Relaxed structures: Li2O

In Li2O, one Li atom in 16 was replaced by Se, Sn or Sb. All runs used one cell of 24 atoms, in which the atoms and the lattice relaxed.

Se substituting for Li in Li2O (Fm-3m), 1 in 16, spin-polarized, relaxed in HSE06:
24
Lattice="0.1909 4.6812 4.6812 4.9835 0.0439 4.828 4.9835 4.828 0.0439" pbc="T T T"
Li 3.481 3.728 1.082
Se 2.195 1.29 1.289
O 7.331 4.666 2.674
Li 1.271 3.468 3.467
Li 3.71 3.472 3.47
Li 6.093 3.586 3.584
Li 3.659 5.849 3.551
Li 3.481 1.084 3.727
Li 6.098 5.954 3.726
O 7.331 2.675 4.665
O 4.921 4.689 4.687
O 7.461 7.24 4.752
Li 3.659 3.552 5.847
Li 6.169 8.417 5.821
Li 6.098 3.728 5.953
Li 4.732 5.965 5.963
Li 9.525 5.996 5.995
Li 6.996 6.31 6.309
O 5.341 7.137 7.136
O 7.461 4.754 7.239
O 9.893 7.251 7.25
Li 8.801 8.312 8.31
Li 6.169 5.823 8.415
O 9.882 9.398 9.397

Se substituting for Li in Li2O (Fm-3m), 1 in 16, spin-polarized, relaxed in PBEsol:
24
Lattice="0.1944 4.6906 4.6906 4.9932 0.0432 4.8418 4.9932 4.8418 0.0432" pbc="T T T"
Li 3.495 3.73 1.092
Se 2.201 1.291 1.289
O 7.343 4.667 2.693
Li 1.276 3.475 3.474
Li 3.711 3.478 3.477
Li 6.095 3.59 3.589
Li 3.659 5.861 3.568
Li 3.495 1.094 3.728
Li 6.116 5.97 3.728
O 7.343 2.694 4.665
O 4.93 4.693 4.691
O 7.473 7.262 4.759
Li 6.186 8.443 5.833
Li 3.659 3.57 5.859
Li 6.116 3.73 5.968
Li 4.747 5.974 5.972
Li 9.562 6.013 6.012
Li 7.025 6.327 6.326
O 5.347 7.153 7.151
O 7.473 4.76 7.261
O 9.904 7.275 7.273
Li 8.819 8.337 8.336
Li 6.186 5.834 8.442
O 9.909 9.42 9.419

Se substituting for Li in Li2O (Fm-3m), 1 in 16, spin-polarized, relaxed in r2SCAN:
24
Lattice="0.1867 4.6896 4.6896 4.9872 0.0406 4.8355 4.9872 4.8355 0.0406" pbc="T T T"
Li 3.495 3.717 1.093
Se 2.191 1.288 1.286
O 7.338 4.656 2.682
Li 1.267 3.475 3.474
Li 3.71 3.484 3.483
Li 6.09 3.587 3.585
Li 3.656 5.864 3.56
Li 3.495 1.095 3.715
Li 6.112 5.961 3.723
O 7.338 2.684 4.654
O 4.929 4.69 4.689
O 7.467 7.251 4.756
Li 6.177 8.439 5.831
Li 3.656 3.562 5.863
Li 6.112 3.724 5.959
Li 4.727 5.967 5.966
Li 9.512 6.003 6.001
Li 6.992 6.316 6.314
O 5.33 7.147 7.145
O 7.467 4.757 7.25
O 9.886 7.266 7.264
Li 8.802 8.329 8.328
Li 6.177 5.833 8.438
O 9.888 9.409 9.408

Se substituting for Li in Li2O (Fm-3m), 1 in 16, spin-polarized, relaxed in r2SCAN+rVV10:
24
Lattice="0.1823 4.6777 4.6777 4.9651 0.0406 4.8193 4.9651 4.8193 0.0406" pbc="T T T"
Li 3.495 3.684 1.097
Se 2.169 1.284 1.283
O 7.306 4.636 2.673
Li 1.26 3.463 3.461
Li 3.693 3.482 3.48
Li 3.647 5.853 3.548
Li 6.059 3.575 3.574
Li 3.495 1.099 3.683
Li 6.094 5.939 3.718
O 7.306 2.674 4.634
O 4.909 4.676 4.674
O 7.442 7.225 4.747
Li 6.153 8.429 5.816
Li 3.647 3.549 5.851
Li 6.094 3.72 5.937
Li 4.695 5.946 5.945
Li 9.405 5.981 5.98
Li 6.94 6.304 6.303
O 5.291 7.126 7.124
O 7.442 4.749 7.224
O 9.837 7.24 7.238
Li 8.76 8.306 8.304
Li 6.153 5.818 8.427
O 9.846 9.379 9.377

Sn substituting for Li in Li2O (Fm-3m), 1 in 16, spin-polarized, relaxed in HSE06:
{"group": "R3", "cell": {"a": 6.831, "c": 16.703}, "sites": [["Li", "3a", 0, 0, 0.1454], ["Li", "3a", 0, 0, 0.6387], ["Li", "3a", 0, 0, 0.8199], ["Li", "9b", 0.0404, 0.5595, 0.1257], ["Li", "9b", 0.0473, 0.8031, 0.9412], ["Li", "9b", 0.1279, 0.3547, 0.2224], ["Li", "9b", 0.142, 0.3437, 0.7185], ["O", "3a", 0, 0, 0.0074], ["O", "3a", 0, 0, 0.5227], ["O", "9b", 0.0172, 0.497, 0.5006], ["O", "9b", 0.1503, 0.7769, 0.3412], ["Sn", "3a", 0, 0, 0.3308]]}

Sn substituting for Li in Li2O (Fm-3m), 1 in 16, spin-polarized, relaxed in PBEsol:
{"group": "R3", "cell": {"a": 6.845, "c": 16.703}, "sites": [["Li", "3a", 0, 0, 0.1439], ["Li", "3a", 0, 0, 0.6382], ["Li", "3a", 0, 0, 0.8198], ["Li", "9b", 0.043, 0.5652, 0.1253], ["Li", "9b", 0.0462, 0.8019, 0.9418], ["Li", "9b", 0.1262, 0.3524, 0.2222], ["Li", "9b", 0.1382, 0.3434, 0.7186], ["O", "3a", 0, 0, 0.0085], ["O", "3a", 0, 0, 0.5221], ["O", "9b", 0.0155, 0.4991, 0.5009], ["O", "9b", 0.1505, 0.7754, 0.3412], ["Sn", "3a", 0, 0, 0.3313]]}

Sn substituting for Li in Li2O (Fm-3m), 1 in 16, spin-polarized, relaxed in r2SCAN:
{"group": "R3", "cell": {"a": 6.838, "c": 16.735}, "sites": [["Li", "3a", 0, 0, 0.1436], ["Li", "3a", 0, 0, 0.6381], ["Li", "3a", 0, 0, 0.8199], ["Li", "9b", 0.0414, 0.5601, 0.1257], ["Li", "9b", 0.0476, 0.8028, 0.9417], ["Li", "9b", 0.1277, 0.3522, 0.2222], ["Li", "9b", 0.1403, 0.3423, 0.7184], ["O", "3a", 0, 0, 0.0082], ["O", "3a", 0, 0, 0.5229], ["O", "9b", 0.0168, 0.4979, 0.5006], ["O", "9b", 0.1512, 0.7763, 0.3414], ["Sn", "3a", 0, 0, 0.3311]]}

Sn substituting for Li in Li2O (Fm-3m), 1 in 16, spin-polarized, relaxed in r2SCAN+rVV10:
{"group": "R3", "cell": {"a": 6.817, "c": 16.699}, "sites": [["Li", "3a", 0, 0, 0.181], ["Li", "3a", 0, 0, 0.362], ["Li", "3a", 0, 0, 0.8567], ["Li", "9b", 0.0093, 0.4733, 0.615], ["Li", "9b", 0.0177, 0.4612, 0.1112], ["Li", "9b", 0.1359, 0.7137, 0.725], ["Li", "9b", 0.1484, 0.7733, 0.2074], ["O", "3a", 0, 0, 0.477], ["O", "3a", 0, 0, 0.9916], ["O", "9b", 0.0418, 0.557, 0.9917], ["O", "9b", 0.1647, 0.3497, 0.8327], ["Sn", "3a", 0, 0, 0.6687]]}

Sb substituting for Li in Li2O (Fm-3m), 1 in 16, relaxed in HSE06:
24
Lattice="-0.1564 4.8752 4.8812 4.769 -0.0412 4.7665 4.7509 4.7424 -0.0231" pbc="T T T"
O 2.571 2.589 0.102
Sb 1.561 0.816 0.837
Li 3.598 3.695 1.409
O 7 4.502 2.604
Li 5.585 5.941 3.374
Li 3.39 1.376 3.498
Li 3.082 6.281 3.47
Li 5.723 3.469 3.714
Li 0.844 3.518 3.982
Li 3.179 3.923 3.951
O 4.543 0.13 4.553
O 6.986 7.072 4.762
O 4.761 4.733 4.877
Li 6.427 5.4 5.446
Li 4.084 6.384 5.633
Li 8.516 6.253 5.932
Li 5.899 3.336 6.295
Li 3.595 3.969 6.297
Li 6.189 7.755 6.399
O 7.075 4.809 7.124
O 4.6 7.212 7.226
O 9.138 7.431 7.47
Li 5.429 5.63 7.784
Li 8.054 8.523 8.567

Sb substituting for Li in Li2O (Fm-3m), 1 in 16, relaxed in PBEsol:
24
Lattice="-0.1377 4.8938 4.8952 4.7803 -0.0198 4.7772 4.7706 4.7661 -0.01" pbc="T T T"
O 2.584 2.623 0.122
Sb 1.561 0.82 0.832
Li 3.638 3.746 1.413
O 7.019 4.541 2.629
Li 5.59 5.955 3.378
Li 3.386 1.398 3.496
Li 3.108 6.295 3.496
Li 5.742 3.485 3.752
Li 3.209 3.932 3.945
Li 0.86 3.524 4.007
O 4.53 0.136 4.566
O 7.029 7.122 4.795
O 4.779 4.781 4.886
Li 6.465 5.434 5.457
Li 4.108 6.435 5.662
Li 8.554 6.315 5.946
Li 5.95 3.358 6.329
Li 3.626 4.007 6.302
Li 6.231 7.797 6.438
O 7.105 4.85 7.149
O 4.628 7.264 7.268
O 9.184 7.481 7.499
Li 5.457 5.664 7.81
Li 8.097 8.572 8.593

Sb substituting for Li in Li2O (Fm-3m), 1 in 16, relaxed in r2SCAN:
24
Lattice="-0.1503 4.8943 4.8967 4.7762 -0.0263 4.7729 4.7631 4.7574 -0.0133" pbc="T T T"
O 2.577 2.614 0.111
Sb 1.558 0.822 0.836
Li 3.62 3.73 1.4
O 7.017 4.528 2.623
Li 5.591 5.964 3.384
Li 3.388 1.382 3.503
Li 3.099 6.29 3.501
Li 5.744 3.485 3.74
Li 3.207 3.921 3.936
Li 0.854 3.532 4.001
O 4.53 0.128 4.564
O 7.01 7.107 4.786
O 4.772 4.768 4.886
Li 6.445 5.43 5.459
Li 4.088 6.422 5.661
Li 8.531 6.286 5.958
Li 5.92 3.359 6.314
Li 3.604 3.993 6.297
Li 6.209 7.793 6.431
O 7.095 4.844 7.139
O 4.611 7.254 7.262
O 9.16 7.473 7.498
Li 5.443 5.66 7.812
Li 8.079 8.559 8.586

Sb substituting for Li in Li2O (Fm-3m), 1 in 16, relaxed in r2SCAN+rVV10:
24
Lattice="-0.1587 4.8715 4.8753 4.7619 -0.04 4.7572 4.7448 4.7361 -0.0229" pbc="T T T"
O 2.563 2.606 0.097
Sb 1.557 0.818 0.839
Li 3.602 3.712 1.388
O 4.733 2.348 2.356
O 6.993 4.497 2.614
Li 5.565 5.935 3.368
Li 3.368 1.366 3.486
Li 3.073 6.259 3.477
Li 5.729 3.457 3.726
Li 3.209 3.887 3.907
Li 0.863 3.524 3.978
O 4.514 0.125 4.554
O 6.983 7.068 4.764
O 4.753 4.734 4.866
Li 6.429 5.387 5.428
Li 4.072 6.387 5.627
Li 8.504 6.25 5.924
Li 5.889 3.334 6.289
Li 3.577 3.961 6.264
Li 6.176 7.751 6.402
O 7.059 4.801 7.114
O 9.124 7.425 7.461
Li 5.408 5.625 7.776
Li 8.05 8.508 8.544
